Relaxed structures: Al5B2P7

Biaxial strain was applied to Al5B2P7 in the (001) plane. Positive strain is tensile. Indices refer to the conventional cell of the ordered crystal (Imm2). The atoms and the rest of the lattice relaxed, so that the only stress is the imposed one.

Al5B2P7 (Imm2), -1.5% biaxial strain in the (001) plane, relaxed in PBEsol (VASP):
{"group": "Imm2", "cell": {"a": 3.577, "b": 25.34, "c": 5.341}, "sites": [["Al", "2b", 0, 0.5, 0.0033], ["Al", "4d", 0, 0.2071, 0.9967], ["Al", "4d", 0, 0.3643, 0.0036], ["B", "4d", 0, 0.065, 0.0072], ["P", "2a", 0, 0, 0.2146], ["P", "4d", 0, 0.1278, 0.2279], ["P", "4d", 0, 0.2855, 0.2262], ["P", "4d", 0, 0.4315, 0.3045]]}

Al5B2P7 (Imm2), +1.5% biaxial strain in the (001) plane, relaxed in PBEsol (VASP):
{"group": "Imm2", "cell": {"a": 3.686, "b": 26.112, "c": 5.21}, "sites": [["Al", "2a", 0, 0, 0.0031], ["Al", "4d", 0, 0.1358, 0.0032], ["Al", "4d", 0, 0.2928, 0.9964], ["B", "4d", 0, 0.4353, 0.009], ["P", "2b", 0, 0.5, 0.2169], ["P", "4d", 0, 0.0682, 0.3029], ["P", "4d", 0, 0.2143, 0.2257], ["P", "4d", 0, 0.3723, 0.2279]]}

Al5B2P7 (Imm2), +3% biaxial strain in the (001) plane, relaxed in PBEsol (VASP):
{"group": "Imm2", "cell": {"a": 3.74, "b": 26.498, "c": 5.141}, "sites": [["Al", "2a", 0, 0, 0.0032], ["Al", "4d", 0, 0.1357, 0.003], ["Al", "4d", 0, 0.2928, 0.9959], ["B", "4d", 0, 0.4354, 0.01], ["P", "2b", 0, 0.5, 0.2181], ["P", "4d", 0, 0.0681, 0.3024], ["P", "4d", 0, 0.2142, 0.2252], ["P", "4d", 0, 0.3724, 0.2279]]}

Al5B2P7 (Imm2), +3% biaxial strain in the (001) plane, other dimensions held, relaxed in PBEsol (VASP):
{"group": "Imm2", "cell": {"a": 3.74, "b": 26.498, "c": 5.277}, "sites": [["Al", "2a", 0, 0, 0.0039], ["Al", "4d", 0, 0.1355, 0.0024], ["Al", "4d", 0, 0.2924, 0.9946], ["B", "4d", 0, 0.4352, 0.011], ["P", "2b", 0, 0.5, 0.2178], ["P", "4d", 0, 0.0682, 0.3025], ["P", "4d", 0, 0.214, 0.2258], ["P", "4d", 0, 0.3721, 0.2278]]}
